Relaxed structures: VTaSe4

One point defect at a time was put into VTaSe4: V vacancy; Ta vacancy. The perfect cell has 24 atoms. Its lattice was held, and the atoms relaxed.

VTaSe4 (P-6m2), spin-polarized, relaxed in PBE+D3(BJ) (GPAW):
{"group": "P-6m2", "cell": {"a": 3.375, "c": 12.081}, "sites": [["Se", "2h", "1/3", "2/3", 0.1405], ["Se", "2i", "2/3", "1/3", 0.3706], ["Ta", "1a", 0, 0, 0], ["V", "1b", 0, 0, 0.5]]}

A neutral V vacancy in VTaSe4 (P-6m2), 24-atom cell, relaxed in PBE+D3(BJ) (GPAW):
{"group": "P-6m2", "cell": {"a": 6.749, "c": 12.081}, "sites": [["Se", "2h", "1/3", "2/3", 0.3728], ["Se", "2i", "2/3", "1/3", 0.1468], ["Se", "6n", 0.1676, 0.3352, 0.1389], ["Se", "6n", 0.3374, 0.1687, 0.3737], ["Ta", "1a", 0, 0, 0], ["Ta", "3j", 0.5057, 0.0115, 0], ["V", "3k", 0.5042, 0.0084, 0.5]]}

A neutral Ta vacancy in VTaSe4 (P-6m2), 24-atom cell, spin-polarized, relaxed in PBE+D3(BJ) (GPAW):
{"group": "P-6m2", "cell": {"a": 6.749, "c": 12.081}, "sites": [["Se", "2h", "1/3", "2/3", 0.3699], ["Se", "2i", "2/3", "1/3", 0.135], ["Se", "6n", 0.1656, 0.3313, 0.1396], ["Se", "6n", 0.3339, 0.167, 0.3707], ["Ta", "3j", 0.0157, 0.5079, 0], ["V", "1b", 0, 0, 0.5], ["V", "3k", 0.0002, 0.5001, 0.5]]}
